Relaxed structures: Cs3RbCu2As2

In Cs3RbCu2As2, one Rb atom in 4 was replaced by K or Ba. All runs used one cell of 32 atoms, in which the atoms and the lattice relaxed.

Cs3RbCu2As2 (Pm), relaxed in PBEsol (GPAW):
{"group": "Pm", "cell": {"a": 6.388, "b": 6.262, "c": 6.974, "beta": 110.42}, "sites": [["As", "1a", 0.7226, 0, 0.414], ["As", "1b", 0.311, 0.5, 0.9407], ["Cs", "1a", 0.3204, 0, 0.6798], ["Cs", "1a", 0.9732, 0, 0.0049], ["Cs", "1b", 0.0413, 0.5, 0.3418], ["Cu", "2c", 0.5076, 0.2454, 0.1778], ["Rb", "1b", 0.7012, 0.5, 0.6645]]}

K substituting for Rb in Cs3RbCu2As2 (Pm), 1 in 4, relaxed in r2SCAN (VASP):
32
Lattice="-3.948 -6.3817 -6.6104 3.948 -6.3817 6.6104 -8.8024 0 6.8838" pbc="T T T"
As -3.513 -6.315 -2.688
Cu -2.787 -7.91 -1.167
Cu -2.801 -4.753 -1.131
Cs -6.151 -6.376 0.069
Cs -12.478 -6.366 0.225
As -2.214 -9.573 0.361
As -2.185 -3.191 0.472
Cs -2.756 -12.751 2.143
Cs -2.756 -6.394 2.143
K 0.984 -9.573 2.301
Cs -9.136 -6.382 2.332
Rb 1.04 -3.191 2.269
Rb -5.35 -9.573 2.381
Rb -5.354 -3.191 2.403
As 0.435 -6.449 3.923
As -5.902 -6.384 4.067
Cs -1.954 -9.573 4.453
Cs -1.905 -3.191 4.466
Cs -8.275 -9.573 4.61
Cs -8.315 -3.191 4.608
Cu 1.161 -4.853 5.444
Cu 1.147 -8.011 5.479
Cu -5.249 -11.178 5.629
Cu -5.249 -7.967 5.629
Cu -5.229 -4.795 5.615
Cu -5.229 -1.587 5.615
Cs -2.203 -6.388 6.679
Cs -8.53 -6.397 6.836
As -4.732 -9.573 7.224
As -4.634 -3.191 7.184
Cs -5.188 -6.381 8.942
As -1.954 -6.38 10.677

K substituting for Rb in Cs3RbCu2As2 (Pm), 1 in 4, relaxed in PBEsol (GPAW):
32
Lattice="-3.9943 -6.2349 -6.5239 3.9943 -6.2349 6.5239 -8.7019 0 6.6722" pbc="T T T"
As -3.603 -6.164 -2.693
Cu -2.792 -7.705 -1.16
Cu -2.795 -4.65 -1.132
Cs -6.151 -6.228 0.038
Cs -12.472 -6.221 0.115
As -2.149 -9.352 0.357
As -2.091 -3.117 0.465
Cs -2.764 -12.459 2.112
Cs -2.764 -6.245 2.112
K 1.053 -9.352 2.241
Cs -9.122 -6.232 2.215
Rb 1.11 -3.117 2.213
Rb -5.261 -9.352 2.266
Rb -5.253 -3.117 2.275
As 0.391 -6.306 3.831
As -5.937 -6.224 3.904
Cs -1.873 -9.352 4.338
Cs -8.161 -9.352 4.434
Cs -8.199 -3.117 4.421
Cs -1.812 -3.117 4.358
Cu 1.2 -7.819 5.391
Cu 1.202 -4.764 5.364
Cu -5.17 -10.952 5.468
Cu -5.17 -7.752 5.468
Cu -5.148 -4.699 5.463
Cu -5.148 -1.536 5.463
Cs -8.478 -6.249 6.639
Cs -2.156 -6.242 6.561
As -4.573 -9.352 7.044
As -4.468 -3.117 7.023
Cs -5.128 -6.238 8.739
As -1.943 -6.245 10.427

Ba substituting for Rb in Cs3RbCu2As2 (Pm), 1 in 4, spin-polarized, relaxed in r2SCAN (VASP):
32
Lattice="-3.8248 -6.3636 -6.6775 3.8248 -6.3636 6.6775 -8.7262 0 7.0713" pbc="T T T"
Cs -6.484 -6.335 -4.474
As -3.297 -6.168 -2.729
Cu -2.715 -7.853 -1.224
Cu -2.797 -4.506 -1.167
Cs -5.93 -6.365 0.098
As -2.177 -9.545 0.313
Cs -12.282 -6.399 0.26
As -2.201 -3.182 0.648
Cs -2.659 -6.392 2.203
Rb 1.004 -3.182 2.282
Rb -5.341 -9.545 2.408
Ba 0.77 -9.545 2.387
Cs -8.911 -6.443 2.419
Rb -5.339 -3.182 2.551
As 0.528 -6.559 3.949
As -5.727 -6.45 4.18
Cs -1.934 -3.182 4.537
Cs -2.289 -9.545 4.683
Cs -8.191 -9.545 4.755
Cs -8.243 -3.182 4.789
Cu 1.028 -8.221 5.511
Cu 1.11 -4.874 5.453
Cu -5.153 -4.834 5.725
Cu -5.153 -1.53 5.725
Cu -5.293 -11.118 5.871
Cu -5.293 -7.973 5.871
Cs -2.105 -6.362 6.775
Cs -8.457 -6.328 6.938
As -4.651 -3.182 7.273
As -4.994 -9.545 7.564
Cs -5.087 -6.284 9.097
As -1.903 -6.277 10.857

Ba substituting for Rb in Cs3RbCu2As2 (Pm), 1 in 4, spin-polarized, relaxed in PBEsol (GPAW):
32
Lattice="-3.9118 -6.2024 -6.584 3.9118 -6.2024 6.584 -8.6234 0 6.7996" pbc="T T T"
Cs -6.603 -6.184 -4.435
As -3.466 -6.036 -2.733
Cu -2.732 -7.64 -1.204
Cu -2.793 -4.445 -1.168
Cs -12.295 -6.227 0.127
Cs -5.987 -6.217 0.061
As -2.073 -9.304 0.316
As -2.057 -3.101 0.577
Cs -2.691 -6.22 2.149
Rb 1.111 -3.101 2.219
Rb -5.223 -9.304 2.276
Ba 0.834 -9.304 2.319
Cs -8.942 -6.264 2.282
Rb -5.218 -3.101 2.355
As 0.446 -6.369 3.851
As -5.802 -6.23 3.965
Cs -1.809 -3.101 4.391
Cs -8.064 -9.304 4.518
Cs -2.176 -9.304 4.545
Cs -8.121 -3.101 4.532
Cu 1.118 -7.959 5.416
Cu 1.18 -4.765 5.38
Cu -5.063 -4.703 5.538
Cu -5.063 -1.5 5.538
Cu -5.201 -10.9 5.643
Cu -5.201 -7.707 5.643
Cs -2.075 -6.188 6.645
Cs -8.383 -6.178 6.711
As -4.417 -3.101 7.09
As -4.811 -9.304 7.298
Cs -5.031 -6.141 8.866
As -1.89 -6.175 10.548
